Relaxed structures: Rb3NbO8

In Rb3NbO8, every Rb atom was replaced by Li, Na or Cs. Each began in the structure of Rb3NbO8, and the atoms and the lattice relaxed within its symmetry.

Rb3NbO8 (I-42m), relaxed in HSE06:
{"group": "I-42m", "cell": {"a": 7.117, "c": 8.177}, "sites": [["Nb", "2a", 0, 0, 0], ["O", "8i", 0.1347, 0.1347, 0.8213], ["O", "8i", 0.2026, 0.2026, 0.9791], ["Rb", "2b", 0, 0, 0.5], ["Rb", "4d", 0, 0.5, 0.25]]}

Li3NbO8 (I-42m), relaxed in HSE06:
{"group": "I-42m", "cell": {"a": 5.593, "c": 8.215}, "sites": [["Li", "2b", 0, 0, 0.5], ["Li", "4d", 0, 0.5, 0.25], ["Nb", "2a", 0, 0, 0], ["O", "8i", 0.1895, 0.1895, 0.8321], ["O", "8i", 0.2487, 0.2487, 0.499]]}

Li3NbO8 (I-42m), relaxed in r2SCAN:
{"group": "I-42m", "cell": {"a": 5.599, "c": 8.057}, "sites": [["Li", "2b", 0, 0, 0.5], ["Li", "4d", 0, 0.5, 0.25], ["Nb", "2a", 0, 0, 0], ["O", "8i", 0.1934, 0.1934, 0.8298], ["O", "8i", 0.2479, 0.2479, 0.5044]]}

Na3NbO8 (I-42m), relaxed in HSE06:
{"group": "I-42m", "cell": {"a": 6.156, "c": 8.05}, "sites": [["Na", "2b", 0, 0, 0.5], ["Na", "4d", 0, 0.5, 0.25], ["Nb", "2a", 0, 0, 0], ["O", "8i", 0.16, 0.16, 0.8208], ["O", "8i", 0.2319, 0.2319, 0.9849]]}

Na3NbO8 (I-42m), relaxed in PBEsol:
{"group": "I-42m", "cell": {"a": 6.171, "c": 7.794}, "sites": [["Na", "2b", 0, 0, 0.5], ["Na", "4d", 0, 0.5, 0.25], ["Nb", "2a", 0, 0, 0], ["O", "8i", 0.1584, 0.1584, 0.8119], ["O", "8i", 0.2324, 0.2324, 0.983]]}

Cs3NbO8 (I-42m), relaxed in HSE06:
{"group": "I-42m", "cell": {"a": 7.45, "c": 8.468}, "sites": [["Cs", "2b", 0, 0, 0.5], ["Cs", "4d", 0, 0.5, 0.25], ["Nb", "2a", 0, 0, 0], ["O", "8i", 0.1291, 0.1291, 0.8277], ["O", "8i", 0.1937, 0.1937, 0.9801]]}

Cs3NbO8 (I-42m), held on the lattice of Rb3NbO8, relaxed in HSE06:
{"group": "I-42m", "cell": {"a": 7.116, "c": 8.184}, "sites": [["Cs", "2b", 0, 0, 0.5], ["Cs", "4d", 0, 0.5, 0.25], ["Nb", "2a", 0, 0, 0], ["O", "8i", 0.1334, 0.1334, 0.8225], ["O", "8i", 0.2016, 0.2016, 0.9794]]}

Cs3NbO8 (I-42m), held on the lattice of Rb3NbO8, relaxed in PBEsol:
{"group": "I-42m", "cell": {"a": 7.059, "c": 7.951}, "sites": [["Cs", "2b", 0, 0, 0.5], ["Cs", "4d", 0, 0.5, 0.25], ["Nb", "2a", 0, 0, 0], ["O", "8i", 0.1344, 0.1344, 0.8157], ["O", "8i", 0.2041, 0.2041, 0.9788]]}
